Monoclinic Tl2HfCl4I2 from first principles

Tl2HfCl4I2 was derived from Cs2HfCl4Br2 (C2/m) by replacing Cs by Tl, then replacing Br by I.

The geometry is from PBEsol (GPAW, 550 eV cutoff) under symmetry constraints. Single-point runs followed with the hybrid HSE06 (VASP). Values from the machine-learned potential PET-OMat-S follow a separate relaxation.

Computing times, on virtual CPUs of a shared Intel Xeon server
Method | k-points | One run
PBEsol (GPAW) | 4×4×4 | 3.6 min on 2 CPUs
r2SCAN (VASP) | 4×4×4 | not given
HSE06 (VASP) | 2×2×2 | not given
PET-OMat-S | n/a | under 1 s on 1 CPU
One run is the wall time to compute the 9-atom cell from scratch, at fixed geometry with those k-points, plus any analysis of its bands, orbitals and charges, which differs between methods.

Spin-orbit coupling is left out of the properties listed below, though the crystal holds I and Tl. The formation energy's elemental references include the I2 molecule.

The crystal is monoclinic (C2/m). Its primitive cell in extended XYZ format, in Å:
9
Lattice="6.3784 -3.5082 -1.7731 6.3784 3.5082 -1.7731 -2.1172 0 6.8561" pbc="T T T"
Cl 5.097 -1.801 3.573
Cl 5.542 1.801 -0.263
Cl 5.542 -1.801 -0.263
Cl 5.097 1.801 3.573
I 2.531 0 1.334
I 8.109 0 1.976
Tl 1.48 0 4.678
Tl 9.16 0 -1.368
Hf 0 0 0

Property | Method and value
Band gap (eV) | PBEsol gives 2.64, HSE06 gives 3.62
Formation energy (eV/atom) | PBEsol gives −1.362, PET-OMat-S gives −1.481
Volume per atom (Å³) | PBEsol gives 31.17, PET-OMat-S gives 35.36
Bulk modulus (GPa) | PBEsol gives 14, PET-OMat-S gives 9
Harmonic-mean electron mass (m_e) | PBEsol gives 1.429
Harmonic-mean hole mass (m_e) | PBEsol gives 0.63

In PBEsol the gap is indirect; the valence edge is mainly I p and Tl s; the conduction edge is mainly Hf d. rMS-RPBEl in the program VASP has no result, as its relaxation didn't settle in 14 steps.

At 0 K, PBEsol finds no imaginary vibration at the zone centre, though local-orbital vdW-DF-C09 in the program SIESTA finds it unstable against strain.